Relaxed structures: CH4N2S

Hydrostatic pressure was applied to CH4N2S. The atoms and the lattice relaxed at each pressure.

CH4N2S (Pnma), relaxed in r2SCAN+D3(BJ) (our DFT code):
{"group": "Pnma", "cell": {"a": 7.17, "b": 24.932, "c": 5.576}, "sites": [["C", "4c", 0.002, 0.75, 0.7485], ["C", "8d", 0.1362, 0.085, 0.8756], ["H", "8d", 0.0028, 0.1684, 0.2863], ["H", "8d", 0.0226, 0.2044, 0.5533], ["H", "8d", 0.102, 0.0063, 0.7865], ["H", "8d", 0.1823, 0.1655, 0.8902], ["H", "8d", 0.2116, 0.6325, 0.1496], ["H", "8d", 0.239, 0.0445, 0.588], ["N", "8d", 0.0042, 0.2042, 0.3736], ["N", "8d", 0.1626, 0.0417, 0.741], ["N", "8d", 0.2148, 0.1309, 0.805], ["S", "4c", 0.0219, 0.75, 0.0539], ["S", "8d", 0.0047, 0.0823, 0.1315]]}

CH4N2S (Pnma), relaxed in rVV10 (our DFT code):
{"group": "Pnma", "cell": {"a": 7.202, "b": 25.023, "c": 5.582}, "sites": [["C", "4c", 0.002, 0.25, 0.255], ["C", "8d", 0.1347, 0.0851, 0.876], ["H", "8d", 0.0049, 0.1679, 0.2896], ["H", "8d", 0.0215, 0.2039, 0.5594], ["H", "8d", 0.0988, 0.006, 0.7843], ["H", "8d", 0.1818, 0.1661, 0.8912], ["H", "8d", 0.2111, 0.6328, 0.1497], ["H", "8d", 0.2358, 0.0446, 0.5843], ["N", "8d", 0.0067, 0.204, 0.3775], ["N", "8d", 0.1588, 0.0418, 0.7385], ["N", "8d", 0.216, 0.1311, 0.8073], ["S", "4c", 0.0135, 0.75, 0.0536], ["S", "8d", 0.0019, 0.0825, 0.1338]]}

CH4N2S (Pnma), relaxed in r2SCAN+D3(BJ)-ATM (our DFT code):
{"group": "Pnma", "cell": {"a": 7.211, "b": 24.978, "c": 5.592}, "sites": [["C", "4c", 0.0029, 0.75, 0.7501], ["C", "8d", 0.1353, 0.085, 0.8759], ["H", "8d", 0.0019, 0.1685, 0.2847], ["H", "8d", 0.0226, 0.2045, 0.5508], ["H", "8d", 0.1028, 0.0064, 0.7877], ["H", "8d", 0.1806, 0.1655, 0.8899], ["H", "8d", 0.2122, 0.6324, 0.1515], ["H", "8d", 0.2399, 0.0445, 0.5908], ["N", "8d", 0.0037, 0.2043, 0.3717], ["N", "8d", 0.1629, 0.0417, 0.7425], ["N", "8d", 0.2135, 0.1309, 0.8056], ["S", "4c", 0.0239, 0.75, 0.0545], ["S", "8d", 0.003, 0.0824, 0.1298]]}

CH4N2S (Pnma), relaxed in HSE06+D3 (VASP):
{"group": "Pnma", "cell": {"a": 7.342, "b": 24.959, "c": 5.605}, "sites": [["C", "4c", 0.0009, 0.75, 0.7518], ["C", "8d", 0.1322, 0.0848, 0.8751], ["H", "8d", 0.001, 0.1686, 0.2826], ["H", "8d", 0.017, 0.2043, 0.5485], ["H", "8d", 0.1032, 0.0059, 0.7905], ["H", "8d", 0.1755, 0.1653, 0.8869], ["H", "8d", 0.2141, 0.6317, 0.1547], ["H", "8d", 0.241, 0.0435, 0.5972], ["N", "8d", 0.004, 0.2043, 0.3692], ["N", "8d", 0.1623, 0.0412, 0.7457], ["N", "8d", 0.2089, 0.1305, 0.8049], ["S", "4c", 0.0163, 0.75, 0.0544], ["S", "8d", 0.0014, 0.5827, 0.8764]]}

CH4N2S (Pnma), at 1 GPa, relaxed in r2SCAN+D3(BJ) (our DFT code):
{"group": "Pnma", "cell": {"a": 6.923, "b": 24.615, "c": 5.49}, "sites": [["C", "4c", 0.0017, 0.25, 0.2531], ["C", "8d", 0.1446, 0.0845, 0.8734], ["H", "8d", 0.0093, 0.1673, 0.2881], ["H", "8d", 0.0313, 0.2039, 0.5588], ["H", "8d", 0.0995, 0.0054, 0.7787], ["H", "8d", 0.1972, 0.1657, 0.8917], ["H", "8d", 0.2031, 0.6329, 0.1394], ["H", "8d", 0.2375, 0.0442, 0.5727], ["N", "8d", 0.0081, 0.2037, 0.3769], ["N", "8d", 0.1637, 0.0411, 0.7321], ["N", "8d", 0.2265, 0.1309, 0.8014], ["S", "4c", 0.02, 0.75, 0.0565], ["S", "8d", 0.0172, 0.0815, 0.1399]]}

CH4N2S (Pnma), at 1 GPa, relaxed in rVV10 (our DFT code):
{"group": "Pnma", "cell": {"a": 6.959, "b": 24.731, "c": 5.507}, "sites": [["C", "4c", 0.0049, 0.25, 0.2562], ["C", "8d", 0.1426, 0.0846, 0.8735], ["H", "8d", 0.0111, 0.1669, 0.291], ["H", "8d", 0.0316, 0.2035, 0.5637], ["H", "8d", 0.0961, 0.0053, 0.7765], ["H", "8d", 0.1964, 0.1662, 0.8927], ["H", "8d", 0.2031, 0.6332, 0.1396], ["H", "8d", 0.2336, 0.0444, 0.5691], ["N", "8d", 0.0107, 0.2035, 0.3802], ["N", "8d", 0.1595, 0.0413, 0.7295], ["N", "8d", 0.2269, 0.131, 0.8031], ["S", "4c", 0.0151, 0.75, 0.0557], ["S", "8d", 0.0144, 0.0816, 0.1415]]}

CH4N2S (Pnma), at 1 GPa, relaxed in r2SCAN+D3(BJ)-ATM (our DFT code):
{"group": "Pnma", "cell": {"a": 6.951, "b": 24.648, "c": 5.501}, "sites": [["C", "4c", 0.0011, 0.25, 0.2523], ["C", "8d", 0.1442, 0.0845, 0.8731], ["H", "8d", 0.009, 0.1675, 0.2873], ["H", "8d", 0.0323, 0.204, 0.5572], ["H", "8d", 0.0995, 0.0055, 0.7787], ["H", "8d", 0.1975, 0.1656, 0.8918], ["H", "8d", 0.2031, 0.6327, 0.1401], ["H", "8d", 0.2373, 0.0442, 0.5734], ["N", "8d", 0.0079, 0.2037, 0.3759], ["N", "8d", 0.1634, 0.0411, 0.7321], ["N", "8d", 0.2258, 0.1308, 0.801], ["S", "4c", 0.0219, 0.75, 0.0566], ["S", "8d", 0.0169, 0.0816, 0.1387]]}

CH4N2S (Pnma), at 1 GPa, relaxed in HSE06+D3 (VASP):
{"group": "Pnma", "cell": {"a": 7.033, "b": 24.669, "c": 5.517}, "sites": [["C", "4c", 0.0037, 0.25, 0.2498], ["C", "8d", 0.1396, 0.0844, 0.8731], ["H", "8d", 0.0082, 0.1676, 0.285], ["H", "8d", 0.0293, 0.204, 0.5539], ["H", "8d", 0.0991, 0.0052, 0.7821], ["H", "8d", 0.1901, 0.1654, 0.8883], ["H", "8d", 0.207, 0.632, 0.1426], ["H", "8d", 0.2365, 0.0435, 0.5791], ["N", "8d", 0.0105, 0.2039, 0.3726], ["N", "8d", 0.1612, 0.0409, 0.7354], ["N", "8d", 0.2197, 0.1305, 0.8006], ["S", "4c", 0.0167, 0.75, 0.0567], ["S", "8d", 0.0114, 0.0819, 0.1343]]}

CH4N2S (Pnma), at 2 GPa, relaxed in r2SCAN+D3(BJ) (our DFT code):
{"group": "Pnma", "cell": {"a": 6.76, "b": 24.353, "c": 5.433}, "sites": [["C", "4c", 0.0068, 0.25, 0.2529], ["C", "8d", 0.1515, 0.0841, 0.8705], ["H", "8d", 0.0168, 0.1665, 0.2881], ["H", "8d", 0.0427, 0.2036, 0.5607], ["H", "8d", 0.0968, 0.0048, 0.7721], ["H", "8d", 0.1948, 0.633, 0.132], ["H", "8d", 0.2116, 0.1658, 0.8928], ["H", "8d", 0.2361, 0.0438, 0.5611], ["N", "8d", 0.0142, 0.2032, 0.378], ["N", "8d", 0.1642, 0.0406, 0.7245], ["N", "8d", 0.2362, 0.1307, 0.7977], ["S", "4c", 0.0184, 0.75, 0.0592], ["S", "8d", 0.0272, 0.0809, 0.1439]]}

CH4N2S (Pnma), at 2 GPa, relaxed in rVV10 (our DFT code):
{"group": "Pnma", "cell": {"a": 6.797, "b": 24.514, "c": 5.452}, "sites": [["C", "4c", 0.0098, 0.25, 0.2574], ["C", "8d", 0.1495, 0.0843, 0.8729], ["H", "8d", 0.0172, 0.1662, 0.2924], ["H", "8d", 0.0392, 0.2032, 0.5675], ["H", "8d", 0.0959, 0.0048, 0.7728], ["H", "8d", 0.1966, 0.6336, 0.1338], ["H", "8d", 0.2061, 0.1665, 0.8935], ["H", "8d", 0.2347, 0.0442, 0.561], ["N", "8d", 0.016, 0.2031, 0.3825], ["N", "8d", 0.163, 0.0409, 0.7258], ["N", "8d", 0.2355, 0.1311, 0.8013], ["S", "4c", 0.0119, 0.75, 0.057], ["S", "8d", 0.0228, 0.0812, 0.1466]]}

CH4N2S (Pnma), at 2 GPa, relaxed in r2SCAN+D3(BJ)-ATM (our DFT code):
{"group": "Pnma", "cell": {"a": 6.782, "b": 24.39, "c": 5.443}, "sites": [["C", "4c", 0.0067, 0.25, 0.2527], ["C", "8d", 0.1511, 0.0841, 0.8707], ["H", "8d", 0.0167, 0.1666, 0.2878], ["H", "8d", 0.0425, 0.2037, 0.5599], ["H", "8d", 0.097, 0.0049, 0.7726], ["H", "8d", 0.1949, 0.6329, 0.133], ["H", "8d", 0.2114, 0.1656, 0.8931], ["H", "8d", 0.2364, 0.0438, 0.5623], ["N", "8d", 0.014, 0.2033, 0.3776], ["N", "8d", 0.1642, 0.0406, 0.7252], ["N", "8d", 0.2356, 0.1307, 0.7979], ["S", "4c", 0.0184, 0.75, 0.0588], ["S", "8d", 0.0267, 0.081, 0.1432]]}

CH4N2S (Pnma), at 2 GPa, relaxed in HSE06+D3 (VASP):
{"group": "Pnma", "cell": {"a": 6.847, "b": 24.418, "c": 5.448}, "sites": [["C", "4c", 0.0095, 0.25, 0.2525], ["C", "8d", 0.1474, 0.084, 0.8713], ["H", "8d", 0.0166, 0.1668, 0.2877], ["H", "8d", 0.038, 0.2036, 0.56], ["H", "8d", 0.0961, 0.0048, 0.7753], ["H", "8d", 0.1975, 0.632, 0.1355], ["H", "8d", 0.2055, 0.1655, 0.8904], ["H", "8d", 0.2344, 0.0434, 0.5663], ["N", "8d", 0.0161, 0.2034, 0.3767], ["N", "8d", 0.1619, 0.0405, 0.7279], ["N", "8d", 0.2313, 0.1303, 0.7983], ["S", "4c", 0.0112, 0.75, 0.0574], ["S", "8d", 0.0221, 0.0814, 0.1402]]}

CH4N2S (Pnma), at 3 GPa, relaxed in r2SCAN+D3(BJ) (our DFT code):
{"group": "Pnma", "cell": {"a": 6.634, "b": 24.169, "c": 5.391}, "sites": [["C", "4c", 0.0098, 0.25, 0.2535], ["C", "8d", 0.1553, 0.0839, 0.8697], ["H", "8d", 0.0206, 0.1659, 0.2886], ["H", "8d", 0.047, 0.2034, 0.5633], ["H", "8d", 0.0957, 0.0043, 0.7697], ["H", "8d", 0.191, 0.6333, 0.1274], ["H", "8d", 0.2174, 0.1661, 0.8929], ["H", "8d", 0.2365, 0.0436, 0.5556], ["N", "8d", 0.0171, 0.2029, 0.3793], ["N", "8d", 0.1654, 0.0402, 0.7216], ["N", "8d", 0.2414, 0.1308, 0.796], ["S", "4c", 0.0158, 0.75, 0.0607], ["S", "8d", 0.0318, 0.0807, 0.147]]}

CH4N2S (Pnma), at 3 GPa, relaxed in rVV10 (our DFT code):
{"group": "Pnma", "cell": {"a": 6.672, "b": 24.295, "c": 5.419}, "sites": [["C", "4c", 0.0103, 0.25, 0.255], ["C", "8d", 0.1536, 0.084, 0.8686], ["H", "8d", 0.0208, 0.1656, 0.2899], ["H", "8d", 0.0451, 0.203, 0.5661], ["H", "8d", 0.0926, 0.0042, 0.7676], ["H", "8d", 0.1918, 0.6336, 0.1259], ["H", "8d", 0.2167, 0.1665, 0.8924], ["H", "8d", 0.2319, 0.0437, 0.5512], ["N", "8d", 0.0164, 0.2027, 0.381], ["N", "8d", 0.1614, 0.0404, 0.7186], ["N", "8d", 0.241, 0.131, 0.7955], ["S", "4c", 0.0129, 0.75, 0.0608], ["S", "8d", 0.0307, 0.0807, 0.1477]]}

CH4N2S (Pnma), at 3 GPa, relaxed in r2SCAN+D3(BJ)-ATM (our DFT code):
{"group": "Pnma", "cell": {"a": 6.655, "b": 24.193, "c": 5.399}, "sites": [["C", "4c", 0.0097, 0.25, 0.2531], ["C", "8d", 0.1552, 0.0838, 0.8693], ["H", "8d", 0.0209, 0.166, 0.2882], ["H", "8d", 0.0475, 0.2034, 0.5624], ["H", "8d", 0.0956, 0.0044, 0.7695], ["H", "8d", 0.1907, 0.6331, 0.1279], ["H", "8d", 0.2185, 0.1659, 0.8931], ["H", "8d", 0.2363, 0.0435, 0.5558], ["N", "8d", 0.017, 0.2029, 0.3789], ["N", "8d", 0.1651, 0.0403, 0.7214], ["N", "8d", 0.2413, 0.1307, 0.7957], ["S", "4c", 0.0158, 0.75, 0.0606], ["S", "8d", 0.0321, 0.0807, 0.1462]]}

CH4N2S (Pnma), at 3 GPa, relaxed in HSE06+D3 (VASP):
{"group": "Pnma", "cell": {"a": 6.705, "b": 24.205, "c": 5.405}, "sites": [["C", "4c", 0.0139, 0.25, 0.2537], ["C", "8d", 0.1515, 0.0838, 0.8694], ["H", "8d", 0.0213, 0.1661, 0.289], ["H", "8d", 0.0412, 0.2033, 0.5636], ["H", "8d", 0.0943, 0.0042, 0.7714], ["H", "8d", 0.1937, 0.6325, 0.1292], ["H", "8d", 0.2117, 0.1658, 0.8896], ["H", "8d", 0.2325, 0.0433, 0.5577], ["N", "8d", 0.0199, 0.2031, 0.3787], ["N", "8d", 0.162, 0.0402, 0.7229], ["N", "8d", 0.2372, 0.1305, 0.7956], ["S", "4c", 0.0056, 0.75, 0.0586], ["S", "8d", 0.0285, 0.081, 0.1437]]}

CH4N2S (Pnma), at 4 GPa, relaxed in r2SCAN+D3(BJ) (our DFT code):
{"group": "Pnma", "cell": {"a": 6.531, "b": 23.99, "c": 5.358}, "sites": [["C", "4c", 0.0113, 0.25, 0.2528], ["C", "8d", 0.1586, 0.0836, 0.8669], ["H", "8d", 0.0236, 0.1653, 0.2878], ["H", "8d", 0.0501, 0.2031, 0.564], ["H", "8d", 0.0937, 0.0038, 0.7662], ["H", "8d", 0.1878, 0.6335, 0.1214], ["H", "8d", 0.2243, 0.1662, 0.8915], ["H", "8d", 0.2353, 0.0432, 0.5487], ["N", "8d", 0.0182, 0.2026, 0.3794], ["N", "8d", 0.1649, 0.0399, 0.7168], ["N", "8d", 0.2457, 0.1309, 0.7921], ["S", "4c", 0.0139, 0.75, 0.0629], ["S", "8d", 0.0374, 0.0803, 0.1483]]}

CH4N2S (Pnma), at 4 GPa, relaxed in rVV10 (our DFT code):
{"group": "Pnma", "cell": {"a": 6.566, "b": 24.149, "c": 5.385}, "sites": [["C", "4c", 0.0124, 0.25, 0.2558], ["C", "8d", 0.1559, 0.0839, 0.8676], ["H", "8d", 0.0226, 0.1651, 0.2906], ["H", "8d", 0.0455, 0.2027, 0.5689], ["H", "8d", 0.0917, 0.0037, 0.7662], ["H", "8d", 0.1909, 0.634, 0.1211], ["H", "8d", 0.2179, 0.1669, 0.8903], ["H", "8d", 0.2315, 0.0435, 0.5469], ["N", "8d", 0.0183, 0.2024, 0.3822], ["N", "8d", 0.1621, 0.0401, 0.7167], ["N", "8d", 0.2441, 0.1312, 0.7936], ["S", "4c", 0.0098, 0.75, 0.0618], ["S", "8d", 0.0335, 0.0805, 0.1498]]}

CH4N2S (Pnma), at 4 GPa, relaxed in r2SCAN+D3(BJ)-ATM (our DFT code):
{"group": "Pnma", "cell": {"a": 6.55, "b": 24.019, "c": 5.365}, "sites": [["C", "4c", 0.0114, 0.25, 0.2529], ["C", "8d", 0.1583, 0.0837, 0.8672], ["H", "8d", 0.0237, 0.1654, 0.2879], ["H", "8d", 0.0503, 0.2031, 0.5637], ["H", "8d", 0.0939, 0.0039, 0.7666], ["H", "8d", 0.1878, 0.6334, 0.1223], ["H", "8d", 0.2242, 0.1661, 0.8919], ["H", "8d", 0.2354, 0.0432, 0.5496], ["N", "8d", 0.0183, 0.2026, 0.3793], ["N", "8d", 0.165, 0.0399, 0.7174], ["N", "8d", 0.2453, 0.1308, 0.7925], ["S", "4c", 0.0137, 0.75, 0.0625], ["S", "8d", 0.0369, 0.0804, 0.1479]]}

CH4N2S (Pnma), at 4 GPa, relaxed in HSE06+D3 (VASP):
{"group": "Pnma", "cell": {"a": 6.591, "b": 24.041, "c": 5.364}, "sites": [["C", "4c", 0.0147, 0.25, 0.2531], ["C", "8d", 0.1539, 0.0837, 0.8675], ["H", "8d", 0.0235, 0.1656, 0.2884], ["H", "8d", 0.0445, 0.2031, 0.5649], ["H", "8d", 0.0916, 0.0039, 0.7685], ["H", "8d", 0.1913, 0.6327, 0.1234], ["H", "8d", 0.2178, 0.1661, 0.8895], ["H", "8d", 0.2297, 0.0431, 0.5505], ["N", "8d", 0.0206, 0.2028, 0.3789], ["N", "8d", 0.1608, 0.04, 0.7187], ["N", "8d", 0.2404, 0.1306, 0.7923], ["S", "4c", 0.0055, 0.75, 0.0613], ["S", "8d", 0.0331, 0.0807, 0.1464]]}
